Relaxed structures: Hf4Se5Te3

The amount of P in Hf4Se5Te3 was varied, by putting it in place of one Se atom (site 3 of 5) in cells of 24 and 12 atoms. In each cell the atoms and the lattice relaxed.

P substituting for Se (site 3 of 5) in Hf4Se5Te3 (Cm), 10% P, relaxed in PBE+D3(BJ) (GPAW):
24
Lattice="-0.0002 7.519 -0.0012 1.5726 -3.7586 -6.3189 -12.7935 -1.8794 0.0373" pbc="T T T"
Te -6.66 -3.755 -6.227
Te -6.667 -0.004 -6.225
Se -9.982 -3.758 -4.813
Se -10.034 0.001 -4.836
Hf -5.105 -1.879 -4.688
Hf -5.127 1.88 -4.683
Se -0.503 -0.007 -4.567
Se -0.502 3.767 -4.568
Se -3.873 0.006 -3.292
Se -3.875 3.755 -3.292
Te -7.482 -1.875 -3.079
Te -7.496 1.876 -3.073
Hf 0.699 1.88 -3.083
Hf 0.758 5.64 -3.146
Se -10.765 -1.892 -1.678
Se -10.767 1.894 -1.678
Hf -5.918 0.002 -1.597
Hf -5.925 3.758 -1.598
P -1.192 1.88 -1.382
Se -1.285 5.64 -1.433
Te -4.392 1.882 -0.094
Te -4.429 5.638 -0.07
Hf -0.057 0.051 -0.023
Hf -0.059 3.709 -0.024

P substituting for Se (site 3 of 5) in Hf4Se5Te3 (Cm), 20% P, relaxed in PBE+D3(BJ) (GPAW):
12
Lattice="0 3.7368 0 -1.5099 0 6.3319 12.6049 -1.8684 0.042" pbc="T T T"
Hf 12.518 1.868 0.046
Te 4.486 1.868 0.072
Se 1.197 1.868 1.494
Hf 6.055 0 1.6
Se 10.522 1.868 1.841
Se 7.307 1.868 2.989
Te 3.69 0 3.22
Hf 11.732 0 3.314
Se 0.481 0 4.635
Hf 5.271 1.868 4.697
P 9.853 0 5.031
Te 6.818 0 6.179
